Relaxed structures: SnGe9

One point defect at a time was put into SnGe9: Ge vacancy (site 6 of 9); Ge vacancy (site 7 of 9). The perfect cell has 30 atoms. Its lattice was held, and the atoms relaxed.

SnGe9 (Cm), relaxed in PBEsol (VASP):
{"group": "Cm", "cell": {"a": 13.563, "b": 4.101, "c": 10.019, "beta": 119.56}, "sites": [["Ge", "2a", 0.1037, 0.5, 0.4095], ["Ge", "2a", 0.1098, 0.5, 0.1676], ["Ge", "2a", 0.1971, 0, 0.7978], ["Ge", "2a", 0.2019, 0, 0.5533], ["Ge", "2a", 0.2887, 0.5, 0.9467], ["Ge", "2a", 0.3032, 0.5, 0.2029], ["Ge", "2a", 0.3981, 0, 0.5918], ["Ge", "2a", 0.4016, 0, 0.3463], ["Ge", "2a", 0.4962, 0.5, 0.7341], ["Sn", "2a", 0.4996, 0.5, 0.9999]]}

A neutral Ge vacancy (site 6 of 9) in SnGe9 (Cm), 30-atom cell, relaxed in PBE (GPAW):
29
Lattice="6.862 -6.2205 -0.0037 6.862 6.2205 -0.0037 -4.9953 0 8.8211" pbc="T T T"
Sn 6.86 -2.066 0.122
Sn 6.86 2.066 0.122
Ge 9.525 -2.041 0.423
Ge 9.525 2.041 0.423
Ge 2.635 0 0.493
Ge 3.226 -2.075 1.808
Ge 9.979 0 1.845
Ge 3.226 2.075 1.808
Ge -1.29 0 2.319
Ge 5.637 -1.873 2.564
Ge 5.637 1.873 2.564
Ge 6.226 -4.134 3.589
Ge 6.226 4.134 3.589
Ge 8.374 0 3.86
Ge 1.858 -2.061 3.951
Ge 1.858 2.061 3.951
Ge 2.442 -4.198 5.18
Ge 2.563 0 5.219
Ge 2.442 4.198 5.18
Ge 5.098 0 5.366
Ge 4.926 -4.177 5.742
Ge 4.926 4.177 5.742
Ge 5.564 -2.026 6.921
Ge 5.564 2.026 6.921
Ge -1.246 0 7.037
Ge 1.163 -4.104 7.343
Ge 1.163 4.104 7.343
Ge 1.248 0 7.366
Sn 8.732 0 8.789

A neutral Ge vacancy (site 6 of 9) in SnGe9 (Cm), 30-atom cell, relaxed in PBEsol (VASP):
29
Lattice="6.7814 -6.1519 -0.0042 6.7814 6.1519 -0.0042 -4.9373 0 8.7183" pbc="T T T"
Sn 6.758 -2.031 0.176
Sn 6.758 2.031 0.176
Ge 9.419 -2.022 0.408
Ge 9.419 2.022 0.408
Ge 2.614 0 0.491
Ge 3.229 -2.055 1.79
Ge 9.839 0 1.84
Ge 3.229 2.055 1.79
Ge -1.285 0 2.307
Ge 5.597 -1.763 2.65
Ge 5.597 1.763 2.65
Ge 6.144 -4.074 3.526
Ge 6.144 4.074 3.526
Ge 8.188 0 3.802
Ge 1.834 -2.041 3.895
Ge 1.834 2.041 3.895
Ge 2.4 -4.166 5.108
Ge 2.563 0 5.143
Ge 5.103 0 5.138
Ge 2.4 4.166 5.108
Ge 4.86 -4.132 5.664
Ge 4.86 4.132 5.664
Ge 5.488 -1.986 6.806
Ge 5.488 1.986 6.806
Ge -1.227 0 6.954
Ge 1.139 -4.039 7.259
Ge 1.243 0 7.272
Ge 1.139 4.039 7.259
Sn 8.627 0 8.688

A neutral Ge vacancy (site 7 of 9) in SnGe9 (Cm), 30-atom cell, relaxed in PBE (GPAW):
29
Lattice="6.862 -6.2205 -0.0037 6.862 6.2205 -0.0037 -4.9953 0 8.8211" pbc="T T T"
Ge 9.502 -2.033 0.325
Ge 2.64 -0.041 0.329
Ge 9.118 2.073 0.575
Ge 3.294 2.073 1.529
Sn 6.118 2.073 1.693
Ge 3.163 -2.075 1.755
Ge 10.025 0.001 1.752
Ge 5.623 -2.081 2.246
Ge -1.239 0.007 2.249
Ge 6.336 -4.147 3.479
Ge 6.299 -0.008 3.472
Ge 6.299 4.155 3.472
Ge 2.031 2.073 3.782
Ge 8.749 -0.076 3.95
Ge 1.887 -1.997 3.953
Ge 2.451 -4.147 5.175
Ge 2.542 0.074 5.238
Ge 2.542 4.073 5.238
Ge 4.937 -4.147 5.656
Ge 5.017 0.046 5.665
Ge 5.017 4.101 5.665
Ge 5.69 -2.081 6.904
Ge -1.172 0.007 6.907
Ge 5.475 2.073 7.1
Ge 1.131 -4.147 7.362
Ge 1.257 0.51 7.41
Ge 1.257 3.637 7.41
Sn 1.874 -1.888 8.689
Sn 1.874 6.035 8.689

A neutral Ge vacancy (site 7 of 9) in SnGe9 (Cm), 30-atom cell, relaxed in PBEsol (VASP):
29
Lattice="6.7814 -6.1519 -0.0042 6.7814 6.1519 -0.0042 -4.9373 0 8.7183" pbc="T T T"
Ge 9.393 -2.005 0.317
Ge 2.611 -0.045 0.321
Ge 8.982 2.051 0.568
Ge 3.264 2.051 1.501
Sn 6.069 2.051 1.614
Ge 3.12 -2.056 1.737
Ge 9.901 0.005 1.733
Ge 5.554 -2.057 2.222
Ge -1.227 0.006 2.226
Ge 6.27 -4.101 3.441
Ge 6.216 0.012 3.419
Ge 6.216 4.089 3.419
Ge 2.019 2.051 3.734
Ge 1.856 -1.972 3.912
Ge 8.637 -0.079 3.908
Ge 2.415 -4.101 5.114
Ge 2.512 0.075 5.189
Ge 2.512 4.027 5.189
Ge 4.876 -4.101 5.59
Ge 4.964 0.048 5.599
Ge 4.964 4.054 5.599
Ge 5.635 -2.059 6.821
Ge -1.146 0.008 6.825
Ge 5.398 2.051 7.031
Ge 1.111 -4.101 7.283
Ge 1.251 0.544 7.343
Ge 1.251 3.557 7.343
Sn 1.848 -1.853 8.585
Sn 1.848 5.955 8.585
